Relaxed structures from a DFT study of interstitial Ta in Si2ON2 (Cmc21)

They can include metastable forms and reference structures, such as a clean host or a free molecule. Learned potentials proposed many of the starting structures, and made any amorphous part.

A periodic cell (N64O32Si64Ta, charge -2, atomic moments summing to 0.7 μB), relaxed in r2SCAN:
161
Lattice="-8.8846 0 9.712 8.8846 0 9.712 -8.8846 11.0019 0" pbc="T T T"
Si -2.879 3.566 0.006
N -6.383 7.562 0.744
O -8.873 8.979 2.269
Si -2.932 1.857 2.434
Si -1.598 4.663 2.425
Si -6.052 7.471 2.438
Si -10.108 10.133 2.426
Si -7.604 10.081 2.372
O -4.468 7.111 2.677
N 1.982 0.595 3.028
Ta 0.036 1.395 2.977
N -2.021 0.649 3.194
N -2.471 3.384 3.175
N -6.949 6.192 3.183
N -6.422 8.972 3.165
Si -6.002 3.585 4.849
Si -11.709 9.126 4.833
Si -6.089 9.161 4.829
Si -2.837 3.516 4.867
Si -1.584 6.322 4.86
Si -7.311 6.353 4.853
Si -2.919 9.082 4.869
Si -1.285 0.836 4.991
Si 1.158 0.942 5.057
O -4.42 3.878 5.066
O -8.891 6.611 5.128
O -4.484 9.421 5.106
N -2.47 2.041 5.629
N -6.391 2.073 5.597
N -6.913 4.837 5.607
N -1.942 4.807 5.606
N -6.408 7.607 5.601
N -2.513 7.567 5.612
N -10.788 10.306 5.641
N -7.036 10.348 5.614
N 2.456 2.037 5.654
O -0.071 1.018 6.229
Si -6.015 1.928 7.269
Si -2.855 1.902 7.283
Si 2.864 1.898 7.296
Si -7.31 4.689 7.27
Si -1.577 4.664 7.285
Si 1.576 4.654 7.278
Si -11.746 7.443 7.276
Si -2.884 7.425 7.291
Si -6.028 7.453 7.266
Si -10.419 10.182 7.301
Si -7.36 10.185 7.287
Si -1.577 10.169 7.291
O -4.448 1.626 7.52
O 4.453 1.612 7.546
O -8.887 4.357 7.498
O -0.001 4.368 7.533
O -4.458 7.095 7.517
O -8.888 9.761 7.7
N -6.951 0.684 8.003
N -6.389 3.443 8.02
N -2.487 3.421 8.05
N -10.823 6.192 8.044
N -6.948 6.196 8.033
N -1.964 6.176 8.037
N 1.961 6.167 8.026
N -11.394 8.935 8.05
N -6.376 8.947 8.039
N -2.503 8.932 8.044
N -2.024 0.642 8.1
N 1.997 0.648 8.091
N 2.495 3.422 8.052
Si -7.3 0.815 9.686
Si -1.59 0.807 9.729
Si 1.569 0.803 9.725
Si 7.333 0.825 9.722
Si -5.994 3.569 9.688
Si -2.853 3.578 9.716
Si 2.853 3.571 9.72
Si -10.463 6.336 9.717
Si -7.305 6.329 9.708
Si -1.578 6.337 9.712
Si 1.579 6.327 9.701
Si -14.937 9.082 9.705
Si -11.783 9.083 9.711
Si -5.987 9.084 9.705
Si -2.825 9.107 9.74
O -8.863 1.303 9.935
O -4.429 3.916 9.946
O 0.002 6.622 9.906
O -0.009 1.107 9.973
O 4.433 3.885 9.967
O -8.882 6.636 9.978
O -13.356 9.407 9.957
O -4.416 9.415 9.967
N -6.32 2.045 10.415
N -15.923 10.289 10.385
N -1.856 10.322 10.45
N -2.474 2.079 10.487
N 2.46 2.072 10.481
N 6.371 2.058 10.472
N -10.841 4.818 10.467
N -6.936 4.802 10.451
N -1.947 4.827 10.474
N 1.944 4.821 10.47
N -11.397 7.569 10.475
N -6.364 7.56 10.462
N -2.49 7.577 10.469
N -10.858 10.31 10.498
N -6.929 10.302 10.488
Si -5.959 1.834 12.099
Si 2.813 1.927 12.148
Si -7.296 4.642 12.122
Si -1.576 4.692 12.146
Si 1.565 4.693 12.141
Si -11.782 7.423 12.146
Si -5.984 7.416 12.136
Si -7.322 10.152 12.147
Si -2.828 1.928 12.153
Si -2.818 7.488 12.16
Si -10.466 10.159 12.157
O -4.391 1.589 12.396
O 4.378 1.601 12.39
O -8.891 4.284 12.36
O -0.004 4.349 12.377
O -4.409 7.138 12.394
O -8.894 9.81 12.389
N -1.911 0.68 12.91
N 1.898 0.675 12.899
N -6.443 3.342 12.87
N -2.484 3.439 12.906
N 2.475 3.441 12.898
N -10.841 6.172 12.893
N -6.92 6.151 12.878
N -1.944 6.19 12.902
N -11.4 8.927 12.913
N -6.393 8.914 12.899
N -2.431 8.983 12.895
Si -1.577 0.823 14.589
Si 1.567 0.818 14.578
Si -6.069 3.493 14.566
Si -2.897 3.579 14.569
Si -7.304 6.306 14.557
Si -1.586 6.341 14.573
Si -5.988 9.067 14.564
O -4.484 3.856 14.761
O -8.884 6.646 14.777
O -4.424 9.4 14.8
O -0.004 1.134 14.857
N -2.5 2.074 15.33
N -6.954 4.792 15.306
N -1.988 4.829 15.331
N -6.373 7.548 15.307
N -2.499 7.584 15.319
N -10.853 10.316 15.331
N -6.932 10.305 15.311
Si -2.864 1.924 17.006
Si -1.582 4.683 16.995
Si -6 7.408 16.984
Si -7.307 10.16 16.985
O -4.431 7.077 17.231
O -8.884 9.838 17.211
N -1.92 0.69 17.749
N -6.374 8.918 17.724
N -2.494 3.438 17.759

A periodic cell (N64O32Si64Ta, charge -2, atomic moments summing to 0.7 μB), relaxed in r2SCAN:
161
Lattice="-8.8846 0 9.712 8.8846 0 9.712 -8.8846 11.0019 0" pbc="T T T"
N -6.381 7.565 0.759
Si -6.001 7.396 2.426
Si -7.292 10.143 2.426
Ta -3.291 1.82 2.646
O -8.844 9.72 2.607
O -4.429 7.053 2.671
N -1.818 0.577 3.221
N 1.924 0.664 3.187
N -2.545 3.614 3.186
N -6.944 6.175 3.173
N -6.34 8.924 3.182
Si -7.3 6.314 4.842
Si -1.539 6.348 4.843
Si -11.744 9.074 4.829
Si -1.528 0.797 4.874
Si 1.585 0.82 4.874
Si -6.012 3.553 4.866
Si -2.872 3.635 4.854
Si -6.016 9.067 4.865
O -8.873 6.669 5.079
O -4.451 9.392 5.138
O 0.024 1.137 5.174
O -4.447 3.903 5.201
N -2.47 2.082 5.568
N 2.485 2.071 5.608
N -6.927 4.826 5.618
N -1.919 4.85 5.618
N -6.381 7.557 5.61
N -2.485 7.575 5.597
N -10.828 10.298 5.618
N -6.944 10.304 5.617
N -6.508 2.094 5.654
O 4.478 1.517 7.248
Si -2.903 1.936 7.232
Si -6.068 1.928 7.283
Si 2.903 1.91 7.293
Si 1.631 4.63 7.323
Si -7.306 4.678 7.277
Si -1.532 4.676 7.279
Si -11.748 7.417 7.256
Si -6.001 7.421 7.282
Si -2.85 7.427 7.273
Si -10.474 10.164 7.283
Si -7.314 10.181 7.299
O -4.48 1.633 7.477
O 0.033 4.33 7.537
O -8.882 4.37 7.504
O -4.424 7.093 7.515
O -8.896 9.863 7.533
N -2.04 0.663 8.003
N 1.936 0.686 8.045
N -2.501 3.437 8.009
N -10.804 6.194 8.004
N -6.916 6.177 8.044
N -1.903 6.196 8.025
N 1.973 6.166 8.04
N -11.388 8.917 8.029
N -6.386 8.926 8.039
N -2.503 8.947 8.019
N -6.955 0.669 8.058
N -6.419 3.428 8.06
N 2.584 3.411 8.05
Si -11.777 3.723 9.631
Si -7.339 0.83 9.724
Si -1.676 0.804 9.672
Si 1.486 0.829 9.726
Si 7.276 0.885 9.687
Si -6.036 3.581 9.72
Si -2.889 3.586 9.68
O 4.558 4.502 9.729
Si -10.426 6.35 9.681
Si -7.305 6.337 9.71
Si -1.521 6.323 9.697
Si 1.649 6.255 9.728
Si -14.924 9.065 9.709
Si -11.787 9.054 9.693
Si -6.028 9.08 9.72
Si -2.856 9.085 9.698
O -0.113 1.049 9.848
Si 3.161 3.495 9.755
O -4.461 3.923 9.935
O -8.864 6.734 9.909
O -13.352 9.391 9.929
O -8.907 1.178 9.973
O 0.057 6.577 9.96
O -4.439 9.283 9.969
Si 4.32 1.509 10.192
N 6.309 2.161 10.312
N -2.56 2.067 10.436
N -10.693 4.833 10.425
N -1.953 4.817 10.434
N -11.388 7.562 10.449
N -2.438 7.575 10.447
N -1.93 10.339 10.434
N -6.395 2.067 10.477
N -6.96 4.823 10.478
N 2.064 4.78 10.473
N -6.387 7.56 10.474
N -15.821 10.325 10.467
N -10.914 10.315 10.454
N -7.011 10.283 10.451
N 2.112 2.122 10.602
Si -6.026 1.91 12.15
Si -2.881 1.922 12.119
Si 1.601 4.642 12.104
Si -10.423 4.723 12.114
Si -1.56 4.67 12.102
Si -11.753 7.427 12.126
Si -6.012 7.43 12.141
Si -2.855 7.422 12.108
Si -1.52 10.136 12.105
Si -10.501 10.161 12.112
Si -7.39 10.152 12.127
Si 2.828 1.88 12.199
Si -7.302 4.674 12.158
O 0.005 4.36 12.337
O -8.954 9.729 12.34
O -4.45 1.579 12.393
O -8.866 4.355 12.433
O -4.431 7.106 12.356
N -2.507 3.44 12.85
N -1.933 0.685 12.859
N 1.749 0.654 12.879
N -6.376 3.425 12.897
N 2.474 3.438 12.93
N -6.915 6.178 12.911
N -1.931 6.182 12.857
N -10.741 6.261 12.867
N -6.412 8.934 12.893
N -2.481 8.919 12.87
N -11.462 8.956 12.875
O 4.037 1.478 13.372
Si -1.578 0.819 14.539
Si -2.854 3.589 14.529
Si -1.555 6.338 14.526
Si 1.542 0.813 14.564
Si -6.006 3.568 14.578
Si -7.287 6.318 14.587
Si -11.772 9.077 14.559
Si -6.014 9.084 14.56
O -4.427 3.905 14.78
O -8.855 6.664 14.833
O -4.433 9.389 14.78
O -0.026 1.092 14.871
N -2.452 2.094 15.262
N -6.918 4.812 15.34
N -1.922 4.834 15.269
N -6.37 7.571 15.322
N -2.49 7.564 15.295
N -10.848 10.318 15.297
N -6.922 10.319 15.334
Si -2.847 1.936 16.932
Si -1.566 4.684 16.944
Si -6.011 7.413 16.996
Si -10.46 10.189 16.971
Si -7.315 10.166 16.996
O -4.433 7.111 17.215
O -8.89 9.831 17.209
N -1.911 0.704 17.704
N -2.508 3.46 17.659
N -6.403 8.919 17.752

A periodic cell (N32O16Si32Ta, charge -2, atomic moments summing to 0.7 μB), relaxed in r2SCAN:
81
Lattice="8.8846 -5.5009 0 -8.8846 -5.5009 0 0 -5.5009 -9.712" pbc="T T T"
O -0.002 -9.698 -9.602
O 0.035 -15.297 -9.54
O -4.493 -12.664 -9.501
O 4.448 -12.588 -9.507
N 1.898 -11.735 -9.073
N -2.01 -11.626 -9.108
N 2.526 -14.45 -8.979
N -2.372 -14.327 -8.958
N -6.967 -11.723 -8.975
N 6.943 -11.651 -8.967
N 2.48 -8.998 -8.982
N -2.483 -8.917 -8.976
Ta -0.136 -12.936 -8.903
Si 2.838 -9.19 -7.304
Si -5.99 -9.057 -7.277
Si -2.814 -9.147 -7.293
Si 6.036 -8.987 -7.271
Si 1.582 -6.36 -7.289
Si -1.59 -6.31 -7.282
Si 1.177 -12.048 -7.135
O -4.41 -9.429 -7.075
O 4.456 -9.405 -7.145
O -0.008 -6.625 -7.054
Si -1.176 -11.988 -7.04
N -6.899 -10.352 -6.554
N 1.888 -10.396 -6.567
N -2.495 -7.578 -6.558
N 2.481 -7.631 -6.561
N 2.55 -13.08 -6.508
N -2.577 -13.01 -6.473
N -1.854 -10.335 -6.537
N 6.925 -10.293 -6.545
O 0.019 -12.024 -5.785
Si 1.506 -10.267 -4.906
Si -1.52 -10.194 -4.873
Si 2.827 -7.488 -4.881
Si -5.985 -7.439 -4.865
Si -2.85 -7.435 -4.882
Si 1.58 -4.687 -4.889
Si -1.573 -4.638 -4.879
Si 5.958 -7.389 -4.837
O -4.411 -7.125 -4.578
O 0.009 -4.349 -4.645
O 4.377 -7.127 -4.549
O 0.006 -9.767 -4.446
N 2.032 -11.694 -4.063
N -2.059 -11.63 -4.052
N -6.37 -8.966 -4.119
N 2.491 -9.004 -4.149
N -2.484 -8.936 -4.129
N 6.393 -8.904 -4.109
N -1.939 -6.165 -4.146
N 1.9 -6.223 -4.15
Si -2.89 -9.073 -2.476
Si 2.884 -9.117 -2.49
Si 1.561 -6.369 -2.47
Si -1.589 -6.314 -2.469
Si -2.852 -3.56 -2.451
Si 2.848 -3.617 -2.452
Si -7.302 -6.35 -2.443
Si 7.291 -6.303 -2.434
O -0.011 -12.105 -2.209
O -4.456 -9.428 -2.199
O 4.461 -9.412 -2.208
O -0.021 -6.724 -2.237
N 1.993 -10.356 -1.678
N -1.961 -10.292 -1.667
N -6.434 -7.623 -1.677
N 2.509 -7.611 -1.735
N 6.395 -7.557 -1.67
N -2.558 -7.55 -1.744
N 1.918 -4.855 -1.731
N -1.9 -4.782 -1.749
Si -2.911 -7.351 -0.063
Si 2.872 -7.418 -0.048
Si -7.249 -4.704 -0.02
Si -1.559 -4.655 -0.046
Si 1.534 -4.726 -0.034
Si 7.305 -4.654 -0.014
Si 2.822 -1.995 -0.008
Si -2.863 -1.919 0

A periodic cell (N64O32Si64Ta, charge -2, atomic moments summing to 0.7 μB), relaxed in r2SCAN:
161
Lattice="-8.8846 0 9.712 8.8846 0 9.712 -8.8846 11.0019 0" pbc="T T T"
Si -2.88 3.566 0
N -6.414 7.592 0.744
Si -2.804 1.838 2.429
Si -1.585 4.653 2.426
Si -6.059 7.49 2.449
O -4.472 7.099 2.637
Si -7.719 9.98 2.634
Si -10.047 10.009 2.713
N 1.852 0.632 3.172
N -1.855 0.657 3.198
N -2.49 3.401 3.171
N -6.941 6.184 3.185
N -6.335 8.965 3.241
O -8.867 9.978 3.972
Si 1.497 0.767 4.84
Si -6.004 3.581 4.846
Si -2.86 3.551 4.841
Si -1.573 6.312 4.839
Si -1.525 0.809 4.866
Si -7.31 6.338 4.859
Si -11.797 9.113 4.913
Si -5.99 9.092 4.886
O -4.433 3.912 5.084
O -8.883 6.627 5.133
O -4.408 9.378 5.179
O -0.005 1.247 5.302
N 2.49 2.03 5.595
N -6.369 2.063 5.588
N -2.501 2.066 5.615
N -6.937 4.813 5.606
N -1.944 4.81 5.602
N -6.386 7.564 5.63
N -2.487 7.556 5.592
N -6.848 10.346 5.683
N -10.936 10.374 5.694
Si -6.018 1.915 7.268
Si -2.869 1.921 7.277
Si 2.859 1.896 7.26
Si -7.317 4.658 7.278
Si -1.582 4.674 7.274
Si 1.573 4.651 7.271
Si -11.739 7.43 7.304
Si -6.035 7.409 7.293
Si -2.896 7.427 7.255
Si -10.469 10.195 7.308
Si -7.31 10.174 7.298
O -4.444 1.604 7.533
O 4.44 1.599 7.515
O -8.895 4.338 7.506
O -0.007 4.374 7.54
O -4.458 7.073 7.529
O -8.892 9.87 7.536
N -6.968 0.689 7.98
N -6.387 3.423 8.033
N -2.502 3.44 8.041
N 2.482 3.408 8.035
N -6.955 6.162 8.048
N -1.964 6.192 8.025
N 1.978 6.159 8.022
N -2.555 8.947 7.971
N -1.948 0.701 8.074
N 1.951 0.673 8.069
N -10.815 6.186 8.052
N -11.368 8.932 8.068
N -6.423 8.905 8.061
Si -7.344 0.816 9.684
Si -1.573 0.843 9.734
Si 1.574 0.821 9.728
Si 7.336 0.855 9.665
Si -6.018 3.542 9.715
Si -2.875 3.591 9.711
Si 2.864 3.561 9.704
Si -10.462 6.319 9.726
Si -7.32 6.298 9.721
Si -1.588 6.343 9.688
Si 1.619 6.314 9.689
Si -14.904 9.117 9.684
Si -11.752 9.081 9.728
Si -6.047 9.053 9.72
Si -2.896 9.154 9.657
O -8.883 1.332 9.825
O 4.429 3.915 9.944
O 0.019 6.695 9.864
O -4.477 9.357 9.949
O 0.003 1.162 9.989
O -4.447 3.914 9.95
O -8.889 6.635 9.976
O -13.322 9.399 9.953
N -15.876 10.307 10.348
N -1.96 10.366 10.294
N -6.367 2.029 10.447
N -2.501 2.089 10.478
N 2.511 2.057 10.475
N 6.378 2.067 10.451
N -10.841 4.811 10.467
N -6.949 4.787 10.462
N -1.948 4.85 10.463
N 1.928 4.808 10.459
N -6.404 7.544 10.473
N -11.38 7.568 10.475
N -2.369 7.673 10.465
Ta -0.096 9.085 10.538
N -10.826 10.328 10.48
N -6.96 10.303 10.478
Si -6.077 1.821 12.141
Si -2.907 1.933 12.144
Si 2.908 1.913 12.144
Si -7.301 4.638 12.138
Si -1.586 4.708 12.148
Si 1.573 4.68 12.145
Si -11.784 7.417 12.14
Si -5.973 7.403 12.132
Si -2.795 7.534 12.162
Si -10.464 10.18 12.151
Si -7.309 10.159 12.153
O -4.386 7.122 12.291
O -4.468 1.578 12.386
O 4.474 1.578 12.384
O -8.887 4.377 12.383
O -0.01 4.356 12.369
O -8.888 9.858 12.411
N -1.95 0.699 12.884
N 1.96 0.674 12.887
N -6.404 3.381 12.879
N 2.505 3.429 12.884
N -2.526 3.46 12.879
N -6.888 6.148 12.89
N -10.854 6.17 12.887
N -1.939 6.216 12.904
N -11.392 8.931 12.892
N -6.381 8.909 12.896
N -2.563 8.997 12.986
Si 1.57 0.829 14.556
Si -1.573 0.851 14.555
Si -6.04 3.524 14.551
Si -2.897 3.604 14.553
Si -7.303 6.294 14.551
Si -1.577 6.36 14.579
Si -11.741 9.077 14.57
Si -6.04 9.062 14.577
O 0.001 1.193 14.781
O -4.472 3.909 14.798
O -8.879 6.634 14.768
O -4.495 9.384 14.917
N -2.516 2.091 15.291
N -6.96 4.783 15.309
N -1.97 4.838 15.32
N -6.391 7.536 15.309
N -10.801 10.329 15.289
N -6.992 10.304 15.296
N -2.493 7.588 15.357
Si -2.876 1.94 16.967
Si -1.584 4.679 16.991
Si -5.994 7.411 16.975
Si -10.468 10.193 16.975
Si -7.321 10.165 16.984
O -4.427 7.083 17.248
O -8.898 9.796 17.221
N -1.904 0.731 17.668
N -2.524 3.448 17.739
N -6.363 8.92 17.704

A periodic cell (N32O16Si32Ta, atomic moments summing to 0.6 μB), relaxed in r2SCAN:
81
Lattice="8.8846 -5.5009 0 -8.8846 -5.5009 0 0 -5.5009 -9.712" pbc="T T T"
O 0.056 -15.456 -9.535
O 4.469 -12.666 -9.521
O -0.008 -9.963 -9.539
N -2.413 -14.508 -9.022
N 2.432 -14.402 -8.963
N 1.976 -11.717 -8.999
N 6.963 -11.719 -9
N 2.458 -9.007 -9.02
N -2.383 -8.904 -8.963
N -6.838 -11.681 -8.946
N -2.002 -11.682 -8.947
Ta -4.414 -11.646 -8.5
Si 2.911 -9.096 -7.371
Si 6.02 -9.097 -7.372
Si -1.517 -11.833 -7.31
Si 1.616 -11.84 -7.327
Si -6.022 -9.077 -7.324
Si -2.812 -9.078 -7.324
Si -1.565 -6.34 -7.327
Si 1.566 -6.331 -7.309
O -4.417 -9.521 -7.163
O 0.04 -12.205 -7.071
O 4.465 -9.504 -7.082
O 0.01 -6.702 -7.064
N 2.567 -13.068 -6.561
N -2.547 -13.046 -6.613
N -6.935 -10.32 -6.556
N -1.899 -10.322 -6.555
N 1.954 -10.316 -6.586
N 6.977 -10.317 -6.586
N -2.517 -7.569 -6.562
N 2.599 -7.543 -6.612
Si -1.549 -10.189 -4.88
Si 1.587 -10.193 -4.911
Si -5.982 -7.434 -4.878
Si -2.852 -7.435 -4.878
Si 2.897 -7.439 -4.904
Si 6.039 -7.441 -4.905
Si -1.537 -4.693 -4.911
Si 1.599 -4.687 -4.881
O 4.468 -7.116 -4.652
O 0.019 -9.874 -4.638
O -4.416 -7.11 -4.611
O 0.031 -4.372 -4.639
N -1.915 -11.709 -4.153
N 2.476 -8.933 -4.172
N 6.458 -8.935 -4.171
N 1.966 -6.206 -4.152
N 1.97 -11.698 -4.144
N -6.347 -8.955 -4.144
N -2.487 -8.956 -4.143
N -1.917 -6.198 -4.146
O 4.466 -9.348 -2.452
Si -2.844 -9.118 -2.468
Si 2.886 -9.099 -2.505
Si -7.266 -6.359 -2.464
Si -1.569 -6.36 -2.464
Si 1.581 -6.368 -2.479
Si 7.354 -6.37 -2.481
Si -2.838 -3.6 -2.505
Si 2.896 -3.616 -2.468
O 0.041 -12.193 -2.23
O -4.416 -9.461 -2.219
O 0.008 -6.688 -2.229
N -1.905 -10.362 -1.733
N 1.979 -10.341 -1.729
N -6.351 -7.612 -1.713
N -2.478 -7.614 -1.712
N 2.509 -7.603 -1.721
N 6.426 -7.605 -1.722
N 1.958 -4.859 -1.735
N -1.934 -4.843 -1.728
O -4.426 -5.074 -0.203
Si 2.888 -7.451 -0.052
Si -1.594 -4.696 -0.05
Si 1.563 -4.738 -0.067
Si 7.373 -4.738 -0.065
Si -2.836 -1.952 -0.052
Si -2.941 -7.529 -0.036
Si -7.242 -4.694 -0.05
Si 2.982 -2.026 -0.034

A periodic cell (N64O32Si64Ta, charge +2, atomic moments summing to 2.1 μB), relaxed in r2SCAN:
161
Lattice="-8.8846 0 9.712 8.8846 0 9.712 -8.8846 11.0019 0" pbc="T T T"
N -6.371 7.571 0.765
Si -2.892 1.921 2.398
Si -6.007 7.412 2.436
Si -7.306 10.15 2.406
O -4.437 7.083 2.688
O -8.885 9.878 2.682
N -1.979 0.672 3.163
N 1.998 0.654 3.158
N -2.514 3.437 3.161
N -6.941 6.175 3.183
N -6.388 8.921 3.184
Si -1.605 0.762 4.805
Si 1.643 0.759 4.806
Si -2.884 3.587 4.817
Si -1.558 6.37 4.841
Si -6.024 3.564 4.855
Si -7.311 6.319 4.856
Si -11.761 9.062 4.859
Si -6.009 9.05 4.854
O 0.019 1.173 4.951
O -4.429 3.869 5.133
O -8.878 6.647 5.108
O -4.447 9.404 5.111
N -6.378 2.052 5.596
N -2.28 2.144 5.641
N 2.39 2.088 5.628
Ta -0.088 3.237 5.624
N -6.933 4.809 5.608
N -1.848 4.78 5.604
N -6.384 7.556 5.614
N -2.515 7.556 5.617
N -10.832 10.321 5.617
N -6.943 10.3 5.612
Si -5.994 1.915 7.264
Si -2.822 1.935 7.31
Si 2.85 1.914 7.306
Si -7.31 4.66 7.281
Si 1.641 4.717 7.34
Si -11.735 7.425 7.291
Si -6.029 7.415 7.29
Si -2.9 7.463 7.294
Si -10.457 10.171 7.301
Si -7.311 10.161 7.296
Si -1.569 10.185 7.284
O -4.396 1.61 7.434
Si -1.654 4.745 7.355
O 4.424 1.608 7.486
O -8.88 4.327 7.526
O -0.009 4.475 7.458
O -4.455 7.098 7.536
O -8.886 9.845 7.509
N -6.91 0.677 8.031
N -1.914 0.692 8.05
N 1.929 0.676 8.044
N -6.361 3.425 8.024
N -10.806 6.186 8.036
N -6.95 6.172 8.037
N -11.383 8.941 8.047
N -6.388 8.928 8.045
N -2.514 8.957 8.041
N 2.485 3.431 8.059
N -2.496 3.454 8.068
N -1.98 6.229 8.071
N 1.982 6.203 8.06
Si -7.306 0.825 9.698
Si -1.561 0.828 9.734
Si 1.572 0.815 9.728
Si 7.322 0.838 9.701
Si -11.755 3.587 9.699
Si -6.01 3.575 9.698
Si 2.875 3.576 9.741
Si -10.448 6.338 9.708
Si -7.313 6.325 9.709
Si 1.584 6.342 9.736
Si -1.576 6.358 9.745
Si -14.888 9.079 9.711
Si -11.752 9.083 9.723
Si -6.016 9.071 9.72
Si -2.879 9.094 9.717
Si -2.873 3.588 9.753
O -8.875 1.16 9.946
O 0.005 6.663 9.94
O 0.007 1.163 9.976
O -4.443 3.911 9.971
O 4.443 3.91 9.96
O -8.879 6.656 9.973
O -13.322 9.413 9.967
O -4.449 9.412 9.968
N -6.366 2.059 10.45
N -2.491 2.073 10.476
N 2.504 2.059 10.469
N 6.384 2.075 10.453
N -10.826 4.824 10.457
N -6.946 4.807 10.455
N -1.937 4.834 10.477
N 1.935 4.818 10.47
N -11.382 7.57 10.47
N -6.376 7.556 10.469
N -2.501 7.589 10.484
N -15.831 10.311 10.451
N -10.82 10.321 10.475
N -6.951 10.306 10.472
N -1.939 10.329 10.456
Si -5.985 1.909 12.109
Si 2.86 1.91 12.146
Si -10.456 4.678 12.119
Si -7.311 4.661 12.119
Si 1.57 4.667 12.147
Si -11.757 7.427 12.138
Si -6.007 7.413 12.14
Si -10.451 10.167 12.148
Si -7.316 10.156 12.146
Si -1.577 10.161 12.121
Si -2.853 1.923 12.151
Si -1.567 4.678 12.153
Si -2.872 7.424 12.154
O -4.424 1.597 12.395
O 4.435 1.594 12.396
O -8.886 4.325 12.386
O 0.001 4.337 12.394
O -4.439 7.084 12.402
O -8.885 9.827 12.398
N -1.929 0.681 12.897
N 1.937 0.669 12.894
N -6.38 3.416 12.877
N -2.506 3.441 12.899
N 2.508 3.428 12.893
N -10.821 6.179 12.897
N -6.938 6.16 12.895
N -1.932 6.189 12.898
N -11.387 8.93 12.902
N -6.385 8.916 12.9
N -2.499 8.937 12.901
Si -6.001 3.562 14.536
Si -1.567 0.825 14.571
Si 1.568 0.81 14.568
Si -2.867 3.582 14.572
Si -7.32 6.341 14.552
Si -1.564 6.33 14.571
Si -11.76 9.083 14.57
Si -6.011 9.063 14.569
O 0.002 1.151 14.828
O -4.459 3.9 14.838
O -8.88 6.681 14.825
O -4.442 9.398 14.827
N -2.507 2.067 15.312
N -7.064 4.739 15.307
N -1.947 4.822 15.323
N -6.361 7.53 15.325
N -2.487 7.57 15.33
N -10.826 10.315 15.323
N -6.947 10.297 15.318
Si -2.874 1.928 16.985
Si -1.564 4.671 16.994
Si -5.981 7.442 17.003
Si -7.309 10.172 16.994
O -4.421 7.094 17.25
O -8.883 9.858 17.253
N -1.948 0.694 17.744
N -2.512 3.439 17.74
N -6.372 8.937 17.749

A periodic cell (N32O16Si32Ta, charge +2, atomic moments summing to 2.1 μB), relaxed in r2SCAN:
81
Lattice="8.8846 -5.5009 0 -8.8846 -5.5009 0 0 -5.5009 -9.712" pbc="T T T"
Si -2.89 -12.897 -9.69
Si 2.888 -12.898 -9.69
Si -1.567 -10.143 -9.694
Si 1.567 -10.143 -9.694
O 0.001 -15.286 -9.487
O -4.456 -12.547 -9.458
O 4.454 -12.548 -9.459
O 0 -9.813 -9.439
N -2.511 -14.411 -8.959
N 2.51 -14.412 -8.957
N -6.977 -11.663 -8.965
N -1.941 -11.659 -8.963
N 1.94 -11.66 -8.963
N 6.976 -11.662 -8.965
N -2.516 -8.908 -8.97
N 2.517 -8.908 -8.97
Si -1.566 -11.795 -7.293
Si 1.562 -11.795 -7.293
Si -2.903 -9.068 -7.306
Si 2.903 -9.069 -7.306
Si -6.024 -9.05 -7.291
Si 6.023 -9.05 -7.292
Si -1.601 -6.324 -7.297
Si 1.6 -6.325 -7.297
O -0.002 -12.107 -7.025
O -4.464 -9.403 -7.014
O 4.464 -9.407 -7.014
O -0.001 -6.747 -6.958
N 2.463 -13.05 -6.535
N -2.468 -13.05 -6.535
N -6.964 -10.301 -6.543
N -1.944 -10.279 -6.539
N 1.942 -10.28 -6.54
N 6.966 -10.299 -6.544
N -2.574 -7.537 -6.544
N 2.576 -7.538 -6.545
Si -1.577 -10.106 -4.874
Si 1.575 -10.107 -4.874
Si -6.125 -7.378 -4.863
Si -3.019 -7.444 -4.879
Si 3.018 -7.447 -4.879
Si 6.125 -7.378 -4.861
Si -1.637 -4.681 -4.876
Si 1.637 -4.681 -4.875
O 0 -9.537 -4.664
Ta 0 -7.082 -4.666
O -4.555 -7.074 -4.576
O 4.554 -7.079 -4.573
O 0 -4.799 -4.576
N -1.823 -11.636 -4.115
N 1.821 -11.639 -4.116
N -6.501 -8.888 -4.087
N -2.574 -8.927 -4.11
N 2.573 -8.928 -4.109
N 6.505 -8.887 -4.087
N -2.051 -6.212 -4.105
N 2.05 -6.215 -4.106
O -0.001 -6.681 -2.464
Si -2.92 -9.072 -2.422
Si 2.918 -9.073 -2.422
Si -7.332 -6.282 -2.414
Si -1.652 -6.312 -2.393
Si 1.653 -6.313 -2.395
Si 7.332 -6.281 -2.414
Si -2.823 -3.533 -2.42
Si 2.823 -3.535 -2.419
O -4.494 -9.389 -2.207
O 4.494 -9.387 -2.21
O 0 -12.102 -2.1
N -1.969 -10.283 -1.673
N 1.968 -10.285 -1.673
N -2.519 -7.562 -1.656
N 2.517 -7.563 -1.657
N -6.398 -7.529 -1.681
N 6.398 -7.527 -1.68
N -1.905 -4.795 -1.671
N 1.903 -4.796 -1.671
Si -7.316 -4.634 -0.004
Si 7.317 -4.633 -0.004
Si -2.865 -1.887 -0.007
Si 2.863 -1.887 -0.007
